Ho2Pt7NiSi (Amm2)

The starting structure is that of Ce2Pt8P (Amm2), with Ce replaced by Ho, the Pt on one of its sites replaced by Ni, and P replaced by Si.

Method
VASP relaxed the atoms and the lattice in PBE, with PBE PAW potentials (Si, Ni_pv, Ho_3, Pt), a 520 eV cutoff, Gaussian smearing of 0.1 eV and 6×5×5 k-points along the computed cell's own vectors. The spins are collinear and spin–orbit coupling is left out, so no moment has an orbital part. An atom's moment is the part within a sphere round it, so the atoms' moments needn't add up to the cell's.

Computing times, on virtual CPUs of a shared Intel Xeon server
Method | k-points | Work | Runs | Total CPU time
PBE (VASP) | 6×5×5 | 1 cell of 11 atoms, relaxed | 8 | 7.9 h
A total includes any relaxation, mostly from another method's geometry, and further runs for band edges, spin states, other properties or references, whose cells and meshes can differ.

The 4f electrons of Ho are frozen in the core, as in Ho³⁺, so no computed moment includes theirs. By Hund's rules the free ion has 10 μB, from spin and orbit together, and a crystal's field can lower that. The PBE formation energy is against the pure elements, each relaxed by the same method, and has no fitted corrections. In a test on known compounds, such values lay typically 0.05 eV per atom from measured enthalpies, and over 0.18 in one case of ten. It doesn't show whether the crystal is stable against other compounds.

Results
Property | Method and value
Net spin moment of the 11-atom cell, without the 4f electrons of Ho | PBE gives 0.00 μB
Formation energy | PBE gives −0.786 eV/atom
Volume | PBE gives 17.94 Å³ per atom

In PBE the state given has no atom with a moment of 0.1 μB or more, and no gap or one of under 0.1 eV. Its spins started with sizes of 1.5 μB on Ni. The crystal was first relaxed from a start with parallel spins, and two other patterns of signs were then tried at that geometry. Both ended with much the same moments as the first. An order that wasn't tried may lie lower. The relaxation kept the symmetry of the atoms and their starting spins. Any distortions of under 0.02 Å were then averaged out.

Structure
The crystal is orthorhombic, Amm2 (No. 38), with a = 4.227 Å, b = 17.231 Å, c = 5.418 Å. These and the sites are of the conventional cell, and the computed one has 11 atoms.

Element | Site | Position | Spin moment in PBE, without the 4f electrons of Ho (μB)
Si | 2a | 0, 0, 0.7524 | 0.00
Ni | 2b | 1/2, 0, 0.9842 | 0.00
Ho | 4e | 1/2, 0.3761, 0.0155 | 0.00
Pt | 4d | 0, 0.3910, 0.4888 | 0.00
Pt | 4d | 0, 0.2428, 0.2838 | 0.00
Pt | 4e | 1/2, 0.1995, 0.0176 | 0.00
Pt | 2a | 0, 0, 0.3387 | 0.00